Orthorhombic Hf2NbNi4Ge4 from first principles

This crystal was derived from Hf2TiNi4Ge4 (Immm) by replacing Ti by Nb.

How was it computed?
The geometry is from r2SCAN (our DFT code, 500 eV cutoff) under symmetry constraints. Values from the hybrid HSE06 (our DFT code) and PBEsol (our DFT code) follow a separate relaxation.

Computing times, on virtual CPUs of a shared AMD EPYC server
Method | k-points | One run
r2SCAN (our DFT code) | 9×9×9 | 84 s on 2 CPUs
r2SCAN (VASP) | 9×9×9 | not given
PBEsol (our DFT code) | 9×9×9 | 2.2 min on 1 CPU
r2SCAN (our DFT code, second run) | 9×9×9 | 50 s on 2 CPUs
HSE06 (our DFT code) | 9×9×9 | 73 s on 16 CPUs
HISS (our DFT code) | 9×9×9 | 76 s on 16 CPUs
One run is the wall time to compute the 11-atom cell from scratch, at fixed geometry with those k-points, plus any analysis of its bands, orbitals and charges, which differs between methods.

The properties listed below are for a state with no moment on Ni. HSE06 tends to make a metal's bands too wide and its moments too large, so a GGA is often nearer to measurement. The density of states is a broadened average over interpolated bands, and can be 20% or more from the value at the Fermi level itself.

Where are the atoms?
data_Hf2NbNi4Ge4
_symmetry_space_group_name_H-M 'Immm'
_symmetry_Int_Tables_number 71
_cell_length_a 3.888
_cell_length_b 6.386
_cell_length_c 12.794
_cell_angle_alpha 90
_cell_angle_beta 90
_cell_angle_gamma 90
loop_
_atom_site_label
_atom_site_fract_x
_atom_site_fract_y
_atom_site_fract_z
Nb1 0.5 0 0
Ni1 0 0.1988 0.1753
Ge1 0 0.2962 0
Ge2 0.5 0 0.2116
Hf1 0 0 0.3717

What does the calculation predict?
Property | Method and value
Formation energy (eV/atom) | r2SCAN gives −0.590, HSE06 gives −0.639, PBEsol gives −0.642
Volume per atom (Å³) | r2SCAN gives 14.44, HSE06 gives 14.41, PBEsol gives 14.24
Bulk modulus (GPa) | PBEsol gives 184
Density of states within 0.4 eV of E_F (states/eV per atom) | r2SCAN gives 0.47, HSE06 gives 0.34, PBEsol gives 0.50
Shear modulus (GPa) | PBEsol gives 89
Debye temperature from elasticity (K) | PBEsol gives 401

It has no band gap in r2SCAN. It has none in HSE06 or HISS either.

What is known of its stability?
At 0 K, PBEsol finds no imaginary vibration at the zone centre.